Relaxed structures: PbCdS2O6

A uniaxial stress strained PbCdS2O6 along [001]. Positive strain is tensile. Indices refer to the conventional cell of the ordered crystal (Pm). The atoms and the rest of the lattice relaxed, so that the only stress is the imposed one.

PbCdS2O6 (Pm), +1% uniaxial strain along [001], relaxed in PBEsol (VASP):
{"group": "Pm", "cell": {"a": 4.359, "b": 5.229, "c": 6.272, "beta": 108.97}, "sites": [["Cd", "1a", 0.3806, 0, 0.7049], ["O", "1a", 0.6908, 0, 0.1024], ["O", "1b", 0.2999, 0.5, 0.8668], ["O", "2c", 0.1778, 0.226, 0.3395], ["O", "2c", 0.8116, 0.2643, 0.6789], ["Pb", "1b", 0.6481, 0.5, 0.2839], ["S", "1a", 0.0665, 0, 0.1715], ["S", "1b", 0.9354, 0.5, 0.8337]]}

PbCdS2O6 (Pm), +2% uniaxial strain along [001], relaxed in PBEsol (VASP):
{"group": "Pm", "cell": {"a": 4.354, "b": 5.22, "c": 6.334, "beta": 109.55}, "sites": [["Cd", "1a", 0.38, 0, 0.7041], ["O", "1a", 0.6862, 0, 0.1002], ["O", "1b", 0.3055, 0.5, 0.867], ["O", "2c", 0.1748, 0.2263, 0.3399], ["O", "2c", 0.8143, 0.2638, 0.6788], ["Pb", "1b", 0.6466, 0.5, 0.2858], ["S", "1a", 0.0636, 0, 0.1723], ["S", "1b", 0.9397, 0.5, 0.8331]]}

PbCdS2O6 (Pm), +3% uniaxial strain along [001], relaxed in PBEsol (VASP) (doubtful):
{"group": "Pm", "cell": {"a": 4.351, "b": 5.215, "c": 6.378, "beta": 109.68}, "sites": [["Cd", "1a", 0.3234, 0, 0.7034], ["O", "1a", 0.4159, 0, 0.0979], ["O", "1b", 0.5565, 0.5, 0.8674], ["O", "2c", 0.1682, 0.2264, 0.3402], ["O", "2c", 0.8619, 0.2635, 0.6787], ["Pb", "1b", 0.6431, 0.5, 0.2878], ["S", "1a", 0.1122, 0, 0.173], ["S", "1b", 0.8885, 0.5, 0.8325]]}

PbCdS2O6 (Pm), +3% uniaxial strain along [001], other dimensions held, relaxed in PBEsol (VASP):
{"group": "Pm", "cell": {"a": 4.377, "b": 5.236, "c": 6.396, "beta": 108.93}, "sites": [["Cd", "1a", 0.3882, 0, 0.7019], ["O", "1a", 0.6927, 0, 0.1021], ["O", "1b", 0.2982, 0.5, 0.8701], ["O", "2c", 0.1753, 0.226, 0.3397], ["O", "2c", 0.8128, 0.2652, 0.6778], ["Pb", "1b", 0.6442, 0.5, 0.2851], ["S", "1a", 0.0667, 0, 0.1742], ["S", "1b", 0.9338, 0.5, 0.8317]]}
